Crystal record: CaGa3Ge (Cm)

The starting structure is a calculated one from the Alexandria database (agm005805589).

The geometry is from PBEsol (our DFT code, 420 eV cutoff) under symmetry constraints. Values from the machine-learned potential PET-OMat-S follow a separate relaxation.

Computing times, on virtual CPUs of a shared AMD EPYC server
Method | k-points | One run
PBEsol (our DFT code) | 9×9×6 | 55 s on 1 CPU
r2SCAN (our DFT code) | 9×9×6 | 90 s on 1 CPU
mBEEF (VASP) | 9×9×6 | not given
HSE06 (our DFT code) | 7×7×5 | 2 min on 2 CPUs
PET-OMat-S | n/a | under 1 s on 1 CPU
One run is the wall time to compute the 5-atom cell from scratch, at fixed geometry with those k-points, plus any analysis of its bands, orbitals and charges, which differs between methods.

PBEsol: This metal's shear constants change too much with the k-mesh or smearing to give. The plasma energy is the unscreened one, from the bands' slopes on the Fermi surface, which was sampled on a fine grid of its own, and not on the k-mesh. It is not the plasmon's energy, which is shifted by transitions between bands. Among metals that have been measured, Drude fits to optical data mostly come within 10% of such values for simple and noble metals. They are up to about 40% lower for transition metals and their compounds, and lower still for strongly correlated ones. The mean over directions is a root mean square. The resistivity is only the part that phonons cause in a perfect, ordered crystal, by the Boltzmann equation with harmonic phonons and no thermal expansion. In tests, half of 74 compounds measured 1.1 to 2 times r2SCAN's value, or 1.2 to 2.1 times PBEsol's, in part from their defects. A quarter measured more, carbides often several times as much, and a few about a third less than was computed. The mean over directions is the inverse of the mean conductivity, and is near a polycrystal's value.

Formation energy (eV/atom): PBEsol gives −0.330, PET-OMat-S gives −0.293
Volume per atom (Å³): PBEsol gives 20.31, PET-OMat-S gives 21.49
Resistivity from phonons at 300 K (mean over directions), in μΩ cm: PBEsol gives 36.9
Drude plasma energy (mean over directions), in eV: PBEsol gives 4.77

It has no band gap in PBEsol. It has none in HSE06 either.

At 0 K, PBEsol finds no imaginary vibration in a supercell of 90 atoms, though r2SCAN in our DFT code finds an imaginary vibration in a supercell of 90 atoms, which may only come from too few k-points.

The crystal is monoclinic (Cm). Its primitive cell in extended XYZ format, in Å:
5
Lattice="3.1595 -2.8748 -0.0184 3.1595 2.8748 -0.0184 -1.832 0 5.6018" pbc="T T T"
Ca 0.006 0 0.006
Ga 1.051 0 4.336
Ga 2.341 -1.583 2.826
Ga 2.341 1.583 2.826
Ge 3.493 0 1.198